Trigonal PtAuNi2Si2 from first principles

This crystal was modelled from PtPdNi2Si2 (P3m1; itself made from Ni2Si by substitution) by replacing Pd by Au.

LDA: plane-wave DFT (VASP), gave the structure
PET-OMat-S: machine-learned potential, relaxed for itself
rSCAN: meta-GGA DFT (GPAW), relaxed for itself

Computing times, on virtual CPUs of a shared server
Method | k-points | One run
LDA (VASP) | 12×12×7 | not given
rSCAN (GPAW) | 12×12×7 | 4.5 min on 8 CPUs
PET-OMat-S | n/a | under 1 s on 1 CPU
One run is the wall time to compute the 6-atom cell from scratch, at fixed geometry with those k-points, plus any analysis of its bands, orbitals and charges, which differs between methods.

The density of states is a broadened average over interpolated bands, and can be 20% or more from the value at the Fermi level itself. The properties listed below are for a state with no moment on Ni.

The crystal is trigonal (P3m1). Its primitive cell in POSCAR format:
PtAuNi2Si2
1.0
3.8367 0 0
-1.9183 3.3227 0
0 0 6.3343
Si Ni Au Pt
2 2 1 1
Direct
0.6667 0.3333 0.1252
0.3333 0.6667 0.7235
0.6667 0.3333 0.7827
0 0 0.0077
0.3333 0.6667 0.2979
0 0 0.5631

At 0 K, PET-OMat-S finds no imaginary vibration in a supercell of 48 atoms.

Property | Method and value
Formation energy (eV/atom) | LDA gives −0.371, PET-OMat-S gives −0.309
Volume per atom (Å³) | LDA gives 13.46, PET-OMat-S gives 14.24, rSCAN gives 14.04
Bulk modulus (GPa) | PET-OMat-S gives 138
Density of states at E_F (states/eV per atom) | LDA gives 0.36, rSCAN gives 0.37

It has no band gap in LDA.